Relaxed structures: Hf2TiSiC4

Films of Hf2TiSiC4 with (11-20) faces were cut to different thicknesses. Each has the bulk's composition, and bare surfaces. Indices refer to the conventional cell of the ordered crystal (P3m1). The in-plane lattice was held at the bulk's, and all atoms relaxed.

The (11-20) surface of Hf2TiSiC4 (P3m1), 5.1 Å film, relaxed in HSE06:
24
Lattice="10.972 0 0 0 5.9 0 0 0 16.3856" pbc="T T F"
Hf 3.103 0.965 6.4
C 0.155 1.087 6.437
C 5.226 0.601 6.515
Ti 0.668 2.982 6.541
C 2.57 2.999 6.46
Hf 6.251 4.746 6.509
Si 9.358 0.983 7.012
C 8.169 5.38 7.353
Ti 0.584 0.074 8.193
C 2.567 0.086 8.193
Hf 6.239 1.565 8.193
C 8.481 2.209 8.193
C 5.578 3.696 8.193
Si 9.105 3.935 8.193
Hf 3.373 3.961 8.193
C 10.955 3.989 8.193
C 8.169 5.38 9.032
Si 9.358 0.983 9.374
Ti 0.668 2.982 9.845
C 5.226 0.601 9.871
C 0.155 1.087 9.949
C 2.57 2.999 9.926
Hf 6.251 4.746 9.876
Hf 3.103 0.965 9.985

The (11-20) surface of Hf2TiSiC4 (P3m1), 5.1 Å film, relaxed in PBEsol:
24
Lattice="10.956 0 0 0 5.8634 0 0 0 16.3856" pbc="T T F"
Hf 3.099 0.959 6.425
C 0.125 1.136 6.483
C 2.628 3.002 6.511
Hf 6.308 4.575 6.517
C 5.156 0.385 6.567
Ti 0.707 3.023 6.584
Si 9.266 1.126 6.919
C 8.115 5.455 7.382
Ti 0.569 0.111 8.193
C 2.513 0.085 8.193
Hf 6.263 1.345 8.193
C 8.436 2.264 8.193
C 5.664 3.518 8.193
Hf 3.498 3.996 8.193
Si 9.062 3.982 8.193
C 10.899 4.014 8.193
C 8.115 5.455 9.004
Si 9.266 1.126 9.466
C 5.156 0.385 9.819
Ti 0.707 3.023 9.802
C 0.125 1.136 9.903
C 2.628 3.002 9.875
Hf 6.308 4.575 9.868
Hf 3.099 0.959 9.961

The (11-20) surface of Hf2TiSiC4 (P3m1), 5.1 Å film, relaxed in r2SCAN:
24
Lattice="11.014 0 0 0 5.8956 0 0 0 16.3856" pbc="T T F"
Hf 3.182 0.943 6.409
C 5.286 0.61 6.518
C 0.073 1.079 6.495
C 2.604 2.958 6.472
Hf 6.309 4.745 6.511
Ti 0.673 2.954 6.559
Si 9.286 1.055 6.924
C 8.214 5.383 7.359
Ti 0.594 0.068 8.193
C 2.583 0.056 8.193
Hf 6.257 1.592 8.193
C 8.489 2.225 8.193
C 5.61 3.712 8.193
Hf 3.406 3.93 8.193
Si 9.148 3.94 8.193
C 10.991 3.98 8.193
C 8.214 5.383 9.026
Si 9.286 1.055 9.461
Ti 0.673 2.954 9.827
C 5.286 0.61 9.868
C 0.073 1.079 9.891
C 2.604 2.958 9.913
Hf 6.309 4.745 9.875
Hf 3.182 0.943 9.976

The (11-20) surface of Hf2TiSiC4 (P3m1), 6.8 Å film, relaxed in HSE06:
32
Lattice="10.972 0 0 0 5.9 0 0 0 18.0783" pbc="T T F"
C 5.263 0.749 6.448
Hf 3.159 0.945 6.361
C 2.484 2.943 6.409
Hf 6.289 4.862 6.448
Ti 0.575 2.956 6.534
C 0.033 1.05 6.628
C 8.276 5.268 7.011
Si 9.246 0.906 7.053
Hf 6.248 1.759 8.105
C 5.554 3.795 8.114
Hf 3.362 3.899 8.094
Ti 0.665 0.019 8.239
C 2.634 0.033 8.17
C 8.477 2.143 8.171
Si 9.028 4.037 8.242
C 10.955 3.968 8.157
Si 9.028 1.087 9.836
Ti 0.665 2.969 9.839
C 10.955 1.018 9.922
C 2.634 2.983 9.909
C 8.477 5.093 9.907
C 5.554 0.845 9.964
Hf 3.362 0.949 9.984
Hf 6.248 4.709 9.974
Si 9.246 3.856 11.025
C 8.276 2.318 11.068
Ti 0.575 0.006 11.544
C 0.033 4 11.45
Hf 6.289 1.912 11.63
C 5.263 3.699 11.631
Hf 3.159 3.895 11.718
C 2.484 5.893 11.669

The (11-20) surface of Hf2TiSiC4 (P3m1), 6.8 Å film, relaxed in PBEsol:
32
Lattice="10.956 0 0 0 5.8634 0 0 0 18.0783" pbc="T T F"
Hf 3.124 0.936 6.385
C 2.49 2.941 6.42
C 5.226 0.725 6.474
Ti 0.57 2.97 6.525
Hf 6.263 4.812 6.455
C 0.074 1.045 6.63
C 8.246 5.248 7.008
Si 9.256 0.906 7.054
Hf 6.246 1.726 8.106
C 5.563 3.759 8.125
Hf 3.381 3.877 8.097
C 2.636 0.029 8.195
C 8.463 2.133 8.182
C 10.924 3.948 8.153
Si 8.997 4.017 8.249
Ti 0.667 0.017 8.265
Si 8.997 1.086 9.829
Ti 0.667 2.949 9.813
C 10.924 1.017 9.926
C 2.636 2.961 9.884
C 8.463 5.065 9.897
C 5.563 0.827 9.953
Hf 3.381 0.945 9.981
Hf 6.246 4.658 9.973
Si 9.256 3.838 11.024
C 8.246 2.316 11.07
C 0.074 3.976 11.449
Ti 0.57 0.038 11.553
Hf 6.263 1.88 11.624
C 5.226 3.656 11.604
C 2.49 0.01 11.658
Hf 3.124 3.867 11.693

The (11-20) surface of Hf2TiSiC4 (P3m1), 6.8 Å film, relaxed in r2SCAN:
32
Lattice="11.014 0 0 0 5.8956 0 0 0 18.0783" pbc="T T F"
Hf 3.195 0.943 6.362
C 2.506 2.932 6.424
Hf 6.31 4.859 6.447
C 5.299 0.761 6.453
Ti 0.576 2.96 6.523
C 0.014 1.051 6.62
Si 9.266 0.899 7.041
C 8.306 5.246 6.998
Hf 6.272 1.776 8.107
C 5.574 3.807 8.118
Hf 3.382 3.897 8.101
Ti 0.665 0.021 8.233
C 2.652 0.033 8.164
C 8.501 2.131 8.178
Si 9.059 4.025 8.236
C 10.985 3.964 8.154
Si 9.059 1.077 9.842
Ti 0.665 2.969 9.846
C 10.985 1.016 9.925
C 2.652 2.98 9.914
C 8.501 5.079 9.901
Hf 3.382 0.949 9.978
C 5.574 0.859 9.96
Hf 6.272 4.723 9.971
Si 9.266 3.847 11.037
C 8.306 2.299 11.081
C 0.014 3.998 11.458
Ti 0.576 0.012 11.556
Hf 6.31 1.911 11.631
C 5.299 3.709 11.625
Hf 3.195 3.891 11.717
C 2.506 5.88 11.654

The (11-20) surface of Hf2TiSiC4 (P3m1), 8.5 Å film, relaxed in HSE06:
40
Lattice="10.972 0 0 0 5.9 0 0 0 19.7711" pbc="T T F"
Hf 3.18 0.943 6.297
C 5.278 0.774 6.383
C 2.463 2.919 6.375
Hf 6.284 4.869 6.422
Ti 0.555 2.948 6.545
C 10.915 1.066 6.628
Si 9.19 0.904 7.125
C 8.243 5.254 7.06
C 2.629 0.033 8.099
Hf 6.232 1.789 8.056
C 5.53 3.818 8.088
Hf 3.332 3.894 8.061
Ti 0.654 0.018 8.195
C 0.01 3.953 8.186
C 8.461 2.136 8.309
Si 9.047 4.032 8.315
C 5.533 0.888 9.886
C 0.019 0.999 9.886
Hf 3.363 0.972 9.886
Si 9.071 1.05 9.886
Ti 0.648 2.968 9.886
C 2.627 2.986 9.886
Hf 6.317 4.799 9.886
C 8.547 4.975 9.886
C 8.461 2.136 11.462
Si 9.047 4.032 11.456
Ti 0.654 0.018 11.576
C 0.01 3.953 11.585
C 2.629 0.033 11.673
Hf 6.232 1.789 11.715
C 5.53 3.818 11.683
Hf 3.332 3.894 11.71
Si 9.19 0.904 12.646
C 8.243 5.254 12.711
C 10.915 1.066 13.143
Ti 0.555 2.948 13.226
Hf 6.284 4.869 13.349
C 5.278 0.774 13.388
C 2.463 2.919 13.397
Hf 3.18 0.943 13.474

The (11-20) surface of Hf2TiSiC4 (P3m1), 8.5 Å film, relaxed in PBEsol:
40
Lattice="10.956 0 0 0 5.8634 0 0 0 19.7711" pbc="T T F"
Hf 3.157 0.93 6.322
C 5.251 0.76 6.412
C 2.468 2.91 6.395
Hf 6.255 4.822 6.433
Ti 0.55 2.956 6.544
C 10.927 1.057 6.628
Si 9.191 0.902 7.129
C 8.211 5.226 7.064
C 2.633 0.028 8.121
Hf 6.227 1.769 8.063
C 5.53 3.79 8.104
Hf 3.343 3.866 8.076
Ti 0.657 0.017 8.215
C 0.003 3.928 8.195
C 8.444 2.129 8.317
Si 9.022 4.007 8.317
C 5.541 0.884 9.886
C 0.007 0.997 9.886
Hf 3.382 0.967 9.886
Si 9.044 1.048 9.886
Ti 0.652 2.951 9.886
C 2.631 2.964 9.886
Hf 6.312 4.765 9.886
C 8.529 4.958 9.886
C 8.444 2.129 11.454
Si 9.022 4.007 11.454
Ti 0.657 0.017 11.556
C 2.633 0.028 11.65
C 0.003 3.928 11.576
Hf 6.227 1.769 11.708
C 5.53 3.79 11.668
Hf 3.343 3.866 11.695
Si 9.191 0.902 12.642
C 8.211 5.226 12.707
C 10.927 1.057 13.143
Ti 0.55 2.956 13.227
Hf 6.255 4.822 13.338
C 5.251 0.76 13.36
Hf 3.157 0.93 13.449
C 2.468 2.91 13.376

The (11-20) surface of Hf2TiSiC4 (P3m1), 8.5 Å film, relaxed in r2SCAN:
40
Lattice="11.014 0 0 0 5.8956 0 0 0 19.7711" pbc="T T F"
Hf 3.212 0.94 6.303
C 5.31 0.781 6.394
C 2.484 2.909 6.391
Hf 6.307 4.865 6.422
Ti 0.555 2.954 6.532
C 10.943 1.067 6.622
C 8.275 5.234 7.048
Si 9.214 0.897 7.111
C 2.648 0.032 8.1
Hf 6.257 1.803 8.062
C 5.553 3.827 8.093
Hf 3.355 3.892 8.066
Ti 0.656 0.019 8.191
C 11.009 3.949 8.183
C 8.486 2.125 8.309
Si 9.075 4.021 8.311
C 5.556 0.898 9.886
C 0.006 0.998 9.886
Hf 3.385 0.972 9.886
Si 9.102 1.046 9.886
Ti 0.649 2.967 9.886
C 2.643 2.981 9.886
Hf 6.339 4.805 9.886
C 8.57 4.964 9.886
C 8.486 2.125 11.462
Si 9.075 4.021 11.461
Ti 0.656 0.019 11.58
C 11.009 3.949 11.588
C 2.648 0.032 11.671
Hf 6.257 1.803 11.709
C 5.553 3.827 11.678
Hf 3.355 3.892 11.705
Si 9.214 0.897 12.661
C 8.275 5.234 12.723
C 10.943 1.067 13.15
Ti 0.555 2.954 13.239
Hf 6.307 4.865 13.349
C 5.31 0.781 13.377
C 2.484 2.909 13.38
Hf 3.212 0.94 13.468
